Relaxed structures: Al2Cu

The outermost plane of Cu on both faces of a (101) film of Al2Cu was replaced by Zn, Ru or Rh. The film has 12 atoms in its cell. They relaxed, at the in-plane lattice that an earlier step gave it.

A (101) film of Al2Cu, about 8 Å thick, relaxed in PBEsol (Quantum ESPRESSO):
12
Lattice="4.8801 0.0002 0 -1.1963 4.7312 0 0 0 19.3196" pbc="T T F"
Al 2.219 3.663 6.56
Cu 3.149 1.334 6.836
Al 0.705 0.711 7.179
Al -0.516 2.989 8.343
Cu 1.917 2.325 8.722
Al 3.143 0.124 9.091
Al 0.634 0.734 10.229
Cu 0.665 3.265 10.598
Al 3.097 2.601 10.976
Al 3.073 0.147 12.14
Cu -0.567 4.256 12.484
Al 0.362 1.927 12.759

A (101) film of Al2Cu, about 8 Å thick, with Zn for the outermost Cu, relaxed in PBEsol (Quantum ESPRESSO):
12
Lattice="4.8801 0.0002 0 -1.1963 4.7312 0 0 0 19.2021" pbc="T T F"
Zn 3.197 1.403 6.451
Al 2.239 3.667 6.503
Al 0.736 0.659 7.185
Al -0.504 2.948 8.307
Cu 1.938 2.311 8.642
Al 3.141 0.111 9.014
Al 0.636 0.748 10.188
Cu 0.644 3.279 10.561
Al 3.085 2.642 10.895
Al 3.041 0.2 12.017
Al 0.343 1.922 12.699
Zn -0.615 4.187 12.751

A (101) film of Al2Cu, about 8 Å thick, with Ru for the outermost Cu, relaxed in PBEsol (Quantum ESPRESSO):
12
Lattice="4.8801 0.0002 0 -1.1963 4.7312 0 0 0 19.2021" pbc="T T F"
Al 2.507 3.543 6.317
Al 0.88 1.01 6.505
Ru 3.301 1.221 6.694
Al -0.501 2.607 8.365
Al 2.931 0.017 8.735
Cu 1.946 2.269 8.737
Al 0.847 0.841 10.467
Cu 0.636 3.321 10.465
Al 3.082 2.982 10.837
Ru -0.719 4.369 12.509
Al 1.701 4.579 12.697
Al 0.074 2.047 12.885

A (101) film of Al2Cu, about 8 Å thick, with Rh for the outermost Cu, relaxed in PBEsol (Quantum ESPRESSO):
12
Lattice="4.8801 0.0002 0 -1.1963 4.7312 0 0 0 19.2021" pbc="T T F"
Al 2.325 3.512 6.415
Rh 3.258 1.205 6.78
Al 0.839 0.745 6.867
Al -0.499 2.822 8.304
Cu 1.929 2.298 8.726
Al 3.12 0.097 8.946
Al 0.657 0.761 10.257
Cu 0.652 3.292 10.476
Al 3.081 2.767 10.898
Al 2.939 0.114 12.335
Rh -0.676 4.384 12.422
Al 0.257 2.077 12.788
